Relaxed structures: Ca2LaNi

Films of Ca2LaNi with (110) faces were cut to different thicknesses. Each has the bulk's composition, and bare surfaces. The in-plane lattice was held at the bulk's, and all atoms relaxed.

Ca2LaNi (P4mm), relaxed in PBEsol (VASP):
{"group": "P4mm", "cell": {"a": 3.539, "c": 9.378}, "sites": [["Ca", "1a", 0, 0, 0.998], ["Ca", "1b", 0.5, 0.5, 0.3229], ["La", "1a", 0, 0, 0.651], ["Ni", "1b", 0.5, 0.5, 0.8042]]}

The (110) surface of Ca2LaNi (P4mm), 5.0 Å film, relaxed in r2SCAN (VASP):
8
Lattice="9.6542 0 0 0 5.0713 0 0 0 15.5026" pbc="T T F"
Ca 6.506 0 6.43
La 3.448 2.536 6.398
Ca 9.587 2.536 6.431
Ni 1.928 0 7.163
Ni 1.928 2.536 8.34
La 3.448 0 9.104
Ca 9.587 0 9.072
Ca 6.506 2.536 9.072

The (110) surface of Ca2LaNi (P4mm), 5.0 Å film, relaxed in PBEsol (VASP):
8
Lattice="9.3777 0 0 0 5.0051 0 0 0 15.5026" pbc="T T F"
La 3.365 2.503 6.425
Ca 6.289 0 6.45
Ca 9.321 2.503 6.453
Ni 1.879 0 7.086
Ni 1.879 2.503 8.417
Ca 9.321 0 9.049
La 3.365 0 9.077
Ca 6.289 2.503 9.053

The (110) surface of Ca2LaNi (P4mm), 7.5 Å film, relaxed in r2SCAN (VASP):
12
Lattice="9.6542 0 0 0 5.0713 0 0 0 18.0051" pbc="T T F"
Ca 6.509 0 6.226
Ca 9.646 2.536 6.482
La 3.337 2.536 6.554
Ni 1.913 0 6.819
Ca 0.028 0 9.003
La 3.473 0 9.003
Ni 1.878 2.536 9.003
Ca 6.564 2.536 9.003
Ni 1.913 0 11.187
La 3.337 2.536 11.451
Ca 9.646 2.536 11.523
Ca 6.509 0 11.779

The (110) surface of Ca2LaNi (P4mm), 7.5 Å film, relaxed in PBEsol (VASP):
12
Lattice="9.3777 0 0 0 5.0051 0 0 0 18.0051" pbc="T T F"
Ca 6.278 0 6.259
Ca 9.349 2.503 6.501
La 3.267 2.503 6.591
Ni 1.881 0 6.837
Ca 0.015 0 9.003
La 3.423 0 9.003
Ni 1.839 2.503 9.003
Ca 6.357 2.503 9.003
Ni 1.881 0 11.168
La 3.267 2.503 11.414
Ca 9.349 2.503 11.505
Ca 6.278 0 11.746

The (110) surface of Ca2LaNi (P4mm), 10.0 Å film, relaxed in r2SCAN (VASP):
16
Lattice="9.6542 0 0 0 5.0713 0 0 0 20.5077" pbc="T T F"
Ca 6.494 0 6.189
La 3.35 2.536 6.431
Ca 9.624 2.536 6.404
Ni 1.922 0 6.911
Ni 1.887 2.536 8.643
Ca 6.568 2.536 8.875
Ca 0.026 0 9.001
La 3.414 0 9.032
Ca 0.026 2.536 11.506
La 3.414 2.536 11.476
Ca 6.568 0 11.633
Ni 1.887 0 11.865
Ni 1.922 2.536 13.597
La 3.35 0 14.077
Ca 9.624 0 14.104
Ca 6.494 2.536 14.318

The (110) surface of Ca2LaNi (P4mm), 10.0 Å film, relaxed in PBEsol (VASP):
16
Lattice="9.3777 0 0 0 5.0051 0 0 0 20.5077" pbc="T T F"
Ca 6.271 0 6.27
Ca 9.337 2.503 6.443
La 3.286 2.503 6.471
Ni 1.885 0 6.934
Ni 1.849 2.503 8.666
Ca 6.355 2.503 8.898
Ca 0.004 0 9.01
La 3.344 0 9.068
La 3.344 2.503 11.44
Ca 0.004 2.503 11.498
Ca 6.355 0 11.609
Ni 1.849 0 11.842
Ni 1.885 2.503 13.574
La 3.286 0 14.036
Ca 9.337 0 14.065
Ca 6.271 2.503 14.238
